Relaxed structures: Ta2WMo

Films of Ta2WMo with (010) faces were cut to different thicknesses. Each has the bulk's composition, and bare surfaces. Indices refer to the conventional cell of the ordered crystal (Immm). The in-plane lattice was held at the bulk's, and all atoms relaxed.

Ta2WMo (Immm), relaxed in PBEsol (VASP):
{"group": "Immm", "cell": {"a": 3.202, "b": 4.587, "c": 8.955}, "sites": [["Mo", "2a", 0, 0, 0], ["Ta", "4j", 0, 0.5, 0.2517], ["W", "2c", 0, 0, 0.5]]}

The (010) surface of Ta2WMo (Immm), 4.6 Å film, relaxed in PBEsol (VASP):
8
Lattice="8.9546 0 0 0 3.2016 0 0 0 15.2931" pbc="T T F"
Ta 2.237 0 6.501
Ta 6.718 0 6.501
Mo 4.477 1.601 6.638
W 0 1.601 6.68
W 4.477 0 8.613
Mo 0 0 8.655
Ta 2.241 1.601 8.793
Ta 6.714 1.601 8.793

The (010) surface of Ta2WMo (Immm), 6.9 Å film, relaxed in PBEsol (VASP):
12
Lattice="8.9546 0 0 0 3.2016 0 0 0 17.5862" pbc="T T F"
Ta 2.248 0 6.476
Ta 6.706 0 6.476
W 0 1.601 6.633
Mo 4.477 1.601 6.608
Mo 0 0 8.793
W 4.477 0 8.793
Ta 2.234 1.601 8.793
Ta 6.721 1.601 8.793
W 0 1.601 10.953
Mo 4.477 1.601 10.978
Ta 2.248 0 11.11
Ta 6.706 0 11.11

The (010) surface of Ta2WMo (Immm), 9.2 Å film, relaxed in PBEsol (VASP):
16
Lattice="8.9546 0 0 0 3.2016 0 0 0 19.8792" pbc="T T F"
Ta 2.241 0 6.484
Ta 6.713 0 6.484
Mo 4.477 1.601 6.64
W 0 1.601 6.653
Mo 0 0 8.805
W 4.477 0 8.787
Ta 2.226 1.601 8.778
Ta 6.728 1.601 8.778
Ta 2.251 0 11.101
Ta 6.704 0 11.101
W 0 1.601 11.092
Mo 4.477 1.601 11.074
Mo 0 0 13.239
W 4.477 0 13.226
Ta 2.236 1.601 13.396
Ta 6.719 1.601 13.396
